Orthorhombic DyCrO3 from first principles

The starting structure is Materials Project mp-19381.

Method
VASP relaxed the atoms and the lattice in PBE+U, with PBE PAW potentials (O, Cr_pv, Dy_3), a 520 eV cutoff, Gaussian smearing of 0.05 eV, U = 3.7 eV on Cr d and 4×3×4 k-points along the computed cell's own vectors. r2SCAN was run once at that geometry, with no U, from the same starting spins. Its potential for Cr has the 3p shell in the core. The spins are collinear and spin–orbit coupling is left out, so no moment has an orbital part. An atom's moment is the part within a sphere round it, so the atoms' moments needn't add up to the cell's. In a test, such moments on V to Ni lay typically 0.2 to 0.4 μB from measured ordered moments. In a test, a search of spin orders like the one below ended with antiparallel spins for three in four known antiferromagnets, and with parallel ones for seven in eight ferromagnets.

Computing times, on virtual CPUs of a shared server
Method | k-points | Work | Runs | Total CPU time
PBE+U (VASP) | 4×3×4 | 1 cell of 20 atoms, relaxed | 6 | 79 min
r2SCAN (VASP) | 4×3×4 | 1 cell of 20 atoms, fixed geometry | 1 | 33 min
A total includes any relaxation, mostly from another method's geometry, and further runs for band edges, spin states, other properties or references, whose cells and meshes can differ.

The 4f electrons of Dy are frozen in the core, as in Dy³⁺, so no computed moment includes theirs. By Hund's rules the free ion has 10 μB, from spin and orbit together, and a crystal's field can lower that. The PBE+U formation energy is against the pure elements, each relaxed by the same method but with no U on Cr. It includes the fitted corrections of Wang et al. (2021) that the Materials Project uses: −0.687 eV for each O and −1.999 eV for each Cr. In a test on known compounds, such values lay typically 0.05 eV per atom from measured enthalpies, and over 0.18 in one case of ten. It doesn't show whether the crystal is stable against other compounds.

Structure
The crystal is orthorhombic (Pnma). Its 20-atom cell in POSCAR format:
DyCrO3
1.0
5.601 0 0
0 7.6478 0
0 0 5.3018
O Cr Dy
12 4 4
Direct
0.3025 0.4426 0.6929
0.1975 0.5574 0.1929
0.8025 0.0574 0.8071
0.6975 0.9426 0.3071
0.6975 0.5574 0.3071
0.8025 0.4426 0.8071
0.1975 0.9426 0.1929
0.3025 0.0574 0.6929
0.4598 0.25 0.1123
0.0402 0.75 0.6123
0.9598 0.25 0.3877
0.5402 0.75 0.8877
0 0.5 0.5
0.5 0.5 0
0.5 0 0
0 0 0.5
0.9324 0.75 0.0191
0.5676 0.25 0.5191
0.4324 0.75 0.4809
0.0676 0.25 0.9809

Spin moments in μB, without the 4f electrons of Dy, in the same order of atoms:
PBE+U: 0.00 0.00 0.00 0.00 0.00 0.00 0.00 0.00 0.00 0.00 0.00 0.00 2.88 −2.88 2.88 −2.88 0.00 0.00 0.00 0.00
r2SCAN: 0.00 0.00 0.00 0.00 0.00 0.00 0.00 0.00 0.00 0.00 0.00 0.00 2.79 −2.79 2.79 −2.79 0.00 0.00 0.00 0.00

Results
Property | Method and value
Net spin moment of the 20-atom cell, without the 4f electrons of Dy | PBE+U gives 0.00 μB, r2SCAN gives 0.00 μB
Formation energy | PBE+U gives −3.228 eV/atom
Volume | PBE+U gives 11.36 Å³ per atom

In PBE+U the state given has antiparallel spins that cancel, and a gap at the computed k-points. Its spins started with sizes of 4 μB on Cr. The crystal was first relaxed from a start with parallel spins, and two other patterns of signs were then tried at that geometry. The lower lay 10 meV per atom of Cr below the first state, so it was relaxed in its turn and is the one given. The first had parallel spins, with a net moment of 12.00 μB for this cell. An order that wasn't tried may lie lower. The relaxation kept the symmetry of the atoms and their starting spins. Any distortions of under 0.02 Å were then averaged out.

Experiment
The measured lattice constant c is 5.271 Å (Crystallography Open Database entry 1529058, 1971; the middle of 3 reports), while PBE+U gives 5.302 Å. The measured lattice constant a is 5.525 Å (Crystallography Open Database entry 1529058, 1971; the middle of 3 reports), while PBE+U gives 5.601 Å. The measured lattice constant b is 7.561 Å (Crystallography Open Database entry 1529058, 1971; the middle of 3 reports), while PBE+U gives 7.648 Å.